Relaxed structures: ZnCu7

In ZnCu7, every Cu atom was replaced by Li or Ag. Each began in the structure of ZnCu7, and the atoms and the lattice relaxed within its symmetry.

ZnCu7 (Fm-3m), relaxed in rVV10 (Quantum ESPRESSO):
{"group": "Fm-3m", "cell": {"a": 7.333}, "sites": [["Cu", "4a", 0, 0, 0], ["Cu", "24d", 0, 0.25, 0.25], ["Zn", "4b", 0, 0, 0.5]]}

ZnCu7 (Fm-3m), relaxed in BEEF-vdW (VASP):
{"group": "Fm-3m", "cell": {"a": 7.379}, "sites": [["Cu", "4a", 0, 0, 0], ["Cu", "24d", 0, 0.25, 0.25], ["Zn", "4b", 0, 0, 0.5]]}

ZnCu7 (Fm-3m), relaxed in r2SCAN (GPAW):
{"group": "Fm-3m", "cell": {"a": 7.226}, "sites": [["Cu", "4a", 0, 0, 0], ["Cu", "24d", 0, 0.25, 0.25], ["Zn", "4b", 0, 0, 0.5]]}

ZnCu7 (Fm-3m), relaxed in AM05 (SIESTA):
{"group": "Fm-3m", "cell": {"a": 7.14}, "sites": [["Cu", "4a", 0, 0, 0], ["Cu", "24d", 0, 0.25, 0.25], ["Zn", "4b", 0, 0, 0.5]]}

ZnLi7 (Fm-3m), relaxed in PBEsol (GPAW):
{"group": "Fm-3m", "cell": {"a": 8.292}, "sites": [["Li", "4a", 0, 0, 0], ["Li", "24d", 0, 0.25, 0.25], ["Zn", "4b", 0, 0, 0.5]]}

ZnLi7 (Fm-3m), relaxed in rVV10 (Quantum ESPRESSO):
{"group": "Fm-3m", "cell": {"a": 8.283}, "sites": [["Li", "4a", 0, 0, 0], ["Li", "24d", 0, 0.25, 0.25], ["Zn", "4b", 0, 0, 0.5]]}

ZnLi7 (Fm-3m), relaxed in BEEF-vdW (VASP):
{"group": "Fm-3m", "cell": {"a": 8.267}, "sites": [["Li", "4a", 0, 0, 0], ["Li", "24d", 0, 0.25, 0.25], ["Zn", "4b", 0, 0, 0.5]]}

ZnLi7 (Fm-3m), relaxed in r2SCAN (GPAW):
{"group": "Fm-3m", "cell": {"a": 8.373}, "sites": [["Li", "4a", 0, 0, 0], ["Li", "24d", 0, 0.25, 0.25], ["Zn", "4b", 0, 0, 0.5]]}

ZnLi7 (Fm-3m), relaxed in AM05 (SIESTA):
{"group": "Fm-3m", "cell": {"a": 8.195}, "sites": [["Li", "4a", 0, 0, 0], ["Li", "24d", 0, 0.25, 0.25], ["Zn", "4b", 0, 0, 0.5]]}

ZnAg7 (Fm-3m), relaxed in PBEsol (GPAW):
{"group": "Fm-3m", "cell": {"a": 8.055}, "sites": [["Ag", "4a", 0, 0, 0], ["Ag", "24d", 0, 0.25, 0.25], ["Zn", "4b", 0, 0, 0.5]]}

ZnAg7 (Fm-3m), relaxed in BEEF-vdW (VASP):
{"group": "Fm-3m", "cell": {"a": 8.353}, "sites": [["Ag", "4a", 0, 0, 0], ["Ag", "24d", 0, 0.25, 0.25], ["Zn", "4b", 0, 0, 0.5]]}
